Mg4NiZnGe2 (P-3m1)

The starting structure is that of Li2ZnSi (P-3m1), with the Zn on one of its sites replaced by Ni, Li replaced by Mg, and Si replaced by Ge.

Method
VASP relaxed the atoms and the lattice in PBE, with PBE PAW potentials (Mg, Ni_pv, Zn, Ge_d), a 520 eV cutoff, Gaussian smearing of 0.1 eV and 7×7×2 k-points along the computed cell's own vectors. The spins are collinear and spin–orbit coupling is left out, so no moment has an orbital part. An atom's moment is the part within a sphere round it, so the atoms' moments needn't add up to the cell's.

Computing times, on virtual CPUs of a shared Intel Xeon server
Method | k-points | Work | Runs | Total CPU time
PBE (VASP) | 7×7×2 | 1 cell of 16 atoms, relaxed | 10 | 2.2 h
A total includes any relaxation, mostly from another method's geometry, and further runs for band edges, spin states, other properties or references, whose cells and meshes can differ.

A machine-learned potential finds that the relaxed structure, once disturbed, distorts and gains about 88 meV per atom or more. The PBE formation energy is against the pure elements, each relaxed by the same method, and has no fitted corrections. In a test on known compounds, such values lay typically 0.05 eV per atom from measured enthalpies, and over 0.18 in one case of ten. It doesn't show whether the crystal is stable against other compounds.

Structure
The crystal is trigonal (P-3m1). Its 16-atom cell in extended XYZ format, in Å:
16
Lattice="4.2668 0 0 -2.1334 3.6952 0 0 0 19.31" pbc="T T T"
Mg 2.133 1.232 15.004
Mg 0 2.463 4.306
Mg 2.133 1.232 8.874
Mg 2.133 1.232 6.054
Mg 0 2.463 0.953
Mg 2.133 1.232 18.357
Mg 0 2.463 13.256
Mg 0 2.463 10.436
Ni 0 0 7.633
Ni 0 0 11.677
Zn 0 0 16.943
Zn 0 0 2.367
Ge 0 2.463 16.172
Ge 2.133 1.232 11.88
Ge 0 2.463 7.43
Ge 2.133 1.232 3.137

Spin moments in μB, in the same order of atoms:
PBE: 0.00 0.00 0.00 0.00 0.00 0.00 0.00 0.00 0.00 0.00 0.00 0.00 0.00 0.00 0.00 0.00

Results
Net spin moment of the 16-atom cell: PBE gives 0.00 μB
Formation energy: PBE gives −0.071 eV/atom
Volume: PBE gives 19.03 Å³ per atom

In PBE the state given has no atom with a moment of 0.1 μB or more, and no gap or one of under 0.1 eV. Its spins started with sizes of 1.5 μB on Ni. The crystal was first relaxed from a start with parallel spins, and one other pattern of signs was then tried at that geometry. That ended with much the same moments as the first. An order that wasn't tried may lie lower. The relaxation kept the symmetry of the atoms and their starting spins. Any distortions of under 0.02 Å were then averaged out.